Relaxed structures: Bi6TeSe5

Biaxial strain was applied to Bi6TeSe5 in the (0001) plane. Positive strain is tensile. The atoms and the rest of the lattice relaxed, so that the only stress is the imposed one.

Bi6TeSe5 (P3m1), -1% biaxial strain in the (0001) plane, relaxed in PBE+D3(BJ) (VASP):
{"group": "P3m1", "cell": {"a": 4.21, "c": 23.132}, "sites": [["Bi", "1a", 0, 0, 0.121], ["Bi", "1a", 0, 0, 0.8841], ["Bi", "1b", "1/3", "2/3", 0.4533], ["Bi", "1b", "1/3", "2/3", 0.7222], ["Bi", "1c", "2/3", "1/3", 0.2831], ["Bi", "1c", "2/3", "1/3", 0.5307], ["Se", "1a", 0, 0, 0.3511], ["Se", "1b", "1/3", "2/3", 0.2037], ["Se", "1b", "1/3", "2/3", 0.95], ["Se", "1c", "2/3", "1/3", 0.0553], ["Se", "1c", "2/3", "1/3", 0.8024], ["Te", "1a", 0, 0, 0.643]]}

Bi6TeSe5 (P3m1), +1% biaxial strain in the (0001) plane, relaxed in PBE+D3(BJ) (VASP):
{"group": "P3m1", "cell": {"a": 4.295, "c": 22.597}, "sites": [["Bi", "1a", 0, 0, 0.1205], ["Bi", "1a", 0, 0, 0.8849], ["Bi", "1b", "1/3", "2/3", 0.4529], ["Bi", "1b", "1/3", "2/3", 0.7225], ["Bi", "1c", "2/3", "1/3", 0.2829], ["Bi", "1c", "2/3", "1/3", 0.5304], ["Se", "1a", 0, 0, 0.3506], ["Se", "1b", "1/3", "2/3", 0.2036], ["Se", "1b", "1/3", "2/3", 0.9504], ["Se", "1c", "2/3", "1/3", 0.0553], ["Se", "1c", "2/3", "1/3", 0.8028], ["Te", "1a", 0, 0, 0.6432]]}

Bi6TeSe5 (P3m1), +2% biaxial strain in the (0001) plane, relaxed in PBE+D3(BJ) (VASP):
{"group": "P3m1", "cell": {"a": 4.338, "c": 22.324}, "sites": [["Bi", "1a", 0, 0, 0.1202], ["Bi", "1a", 0, 0, 0.8853], ["Bi", "1b", "1/3", "2/3", 0.4528], ["Bi", "1b", "1/3", "2/3", 0.7227], ["Bi", "1c", "2/3", "1/3", 0.2828], ["Bi", "1c", "2/3", "1/3", 0.5303], ["Se", "1a", 0, 0, 0.3503], ["Se", "1b", "1/3", "2/3", 0.2035], ["Se", "1b", "1/3", "2/3", 0.9505], ["Se", "1c", "2/3", "1/3", 0.0553], ["Se", "1c", "2/3", "1/3", 0.803], ["Te", "1a", 0, 0, 0.6433]]}

Bi6TeSe5 (P3m1), +2% biaxial strain in the (0001) plane, other dimensions held, relaxed in PBE+D3(BJ) (VASP):
{"group": "P3m1", "cell": {"a": 4.338, "c": 22.863}, "sites": [["Bi", "1a", 0, 0, 0.122], ["Bi", "1a", 0, 0, 0.8834], ["Bi", "1b", "1/3", "2/3", 0.4536], ["Bi", "1b", "1/3", "2/3", 0.7225], ["Bi", "1c", "2/3", "1/3", 0.283], ["Bi", "1c", "2/3", "1/3", 0.5296], ["Se", "1a", 0, 0, 0.3494], ["Se", "1b", "1/3", "2/3", 0.2045], ["Se", "1b", "1/3", "2/3", 0.9475], ["Se", "1c", "2/3", "1/3", 0.0581], ["Se", "1c", "2/3", "1/3", 0.8019], ["Te", "1a", 0, 0, 0.6445]]}
